Computed properties of KScZr2O6 (Amm2)

This crystal was derived from KScTi2O6 (Cm; itself made from BaTiO3 by substitution) by replacing Ti by Zr.

How was it computed?
We optimised the atoms and lattice with plane-wave PBEsol, keeping the symmetry. We then ran r2SCAN on the result. For comparison we relaxed it with the machine-learned potential SevenNet-0.

Computing times, on virtual CPUs of a shared Intel Xeon (Granite Rapids) server
Method | k-points | One run
PBEsol | 9×9×5 | 2.7 min on 1 CPU
r2SCAN | 9×9×5 | 3.6 min on 1 CPU
SevenNet-0 | n/a | under 1 s on 1 CPU
One run is the wall time to compute the 10-atom cell from scratch, at fixed geometry with those k-points, plus any analysis of its bands, orbitals and charges, which differs between methods.

A machine-learned potential finds that this structure, once disturbed, distorts and gains at least 68 meV per atom. In PBEsol, the conduction edge lies off the points of symmetry and was only roughly located, which at times puts the electron mass 10% or more off.

Where are the atoms?
data_KScZr2O6
_symmetry_space_group_name_H-M 'Amm2'
_symmetry_Int_Tables_number 38
_cell_length_a 8.196
_cell_length_b 5.684
_cell_length_c 5.979
_cell_angle_alpha 90
_cell_angle_beta 90
_cell_angle_gamma 90
loop_
_atom_site_label
_atom_site_fract_x
_atom_site_fract_y
_atom_site_fract_z
O1 0.2112 0.2739 0.2906
O2 0 0 0.5413
O3 0.5 0 0.5089
K1 0.5 0 0.9854
Sc1 0 0 0.8652
Zr1 0.2504 0 0.4974

Sc has 5 O at 1.94 to 2.20 Å.

What does the calculation predict?
Property | PBEsol | SevenNet-0 | r2SCAN
Band gap (eV) | 3.45 | n/a | 3.98
Formation energy (eV/atom) | −3.098 | −3.017 | n/a
Volume per atom (Å³) | 13.93 | 14.62 | n/a
Harmonic-mean electron mass (m_e) | 1.457 | n/a | 1.558
Harmonic-mean hole mass (m_e) | 1.78 | n/a | 1.79

In PBEsol the gap is indirect; the valence edge is mainly O p; the conduction edge is mainly Sc d and Zr d.

What is known of its stability?
At 0 K, SevenNet-0 finds it unstable, with imaginary vibration at the zone centre (down to 57i cm⁻¹).